Relaxed structures: Ni2HfGe2

The amount of Cu in Ni2HfGe2 was varied, by putting it in place of one Ni atom in cells of 25 and 10 atoms. In each cell the atoms and the lattice relaxed.

Cu substituting for Ni in Ni2HfGe2 (I4/mmm), 10% Cu, relaxed in r2SCAN:
{"group": "I-4", "cell": {"a": 8.513, "c": 10.006}, "sites": [["Cu", "2c", 0, 0.5, 0.25], ["Ge", "4e", 0, 0, 0.3802], ["Ge", "8g", 0.1002, 0.2987, 0.8776], ["Ge", "8g", 0.1004, 0.2961, 0.1165], ["Hf", "2a", 0, 0, 0], ["Hf", "8g", 0.0998, 0.3001, 0.5027], ["Ni", "2d", 0, 0.5, 0.75], ["Ni", "8g", 0.0997, 0.798, 0.2521], ["Ni", "8g", 0.1003, 0.8008, 0.7488]]}

Cu substituting for Ni in Ni2HfGe2 (I4/mmm), 10% Cu, relaxed in PBEsol:
{"group": "I-4", "cell": {"a": 8.47, "c": 9.99}, "sites": [["Cu", "2c", 0, 0.5, 0.25], ["Ge", "4e", 0, 0, 0.3806], ["Ge", "8g", 0.1001, 0.2988, 0.878], ["Ge", "8g", 0.1003, 0.2962, 0.1164], ["Hf", "2a", 0, 0, 0], ["Hf", "8g", 0.0998, 0.3001, 0.5025], ["Ni", "2d", 0, 0.5, 0.75], ["Ni", "8g", 0.0997, 0.7981, 0.2521], ["Ni", "8g", 0.1004, 0.8008, 0.7488]]}

Cu substituting for Ni in Ni2HfGe2 (I4/mmm), 25% Cu, relaxed in r2SCAN:
10
Lattice="-3.792 -3.792 0 3.7931 -3.7931 0 -1.896 -1.896 5.0695" pbc="T T T"
Hf -0.007 -3.785 0
Hf 0.008 -0.008 0
Ge -1.861 -5.69 1.197
Ge 1.862 -5.688 1.197
Ni 0.001 -5.689 2.535
Ni -1.896 -3.792 2.535
Ni 1.897 -3.793 2.535
Cu 0 -1.896 2.535
Ge 0 -7.55 3.873
Ge 0.002 -3.827 3.873

Cu substituting for Ni in Ni2HfGe2 (I4/mmm), 25% Cu, relaxed in PBEsol:
10
Lattice="-3.7723 -3.7723 0 3.7735 -3.7735 0 -1.8861 -1.8861 5.0598" pbc="T T T"
Hf -0.006 -3.766 0
Hf 0.007 -0.007 0
Ge -1.852 -5.66 1.192
Ge 1.854 -5.659 1.192
Ni 0.001 -5.659 2.53
Ni -1.886 -3.773 2.53
Ni 1.887 -3.773 2.53
Cu 0 -1.886 2.53
Ge 0.001 -7.513 3.867
Ge 0.001 -3.806 3.867
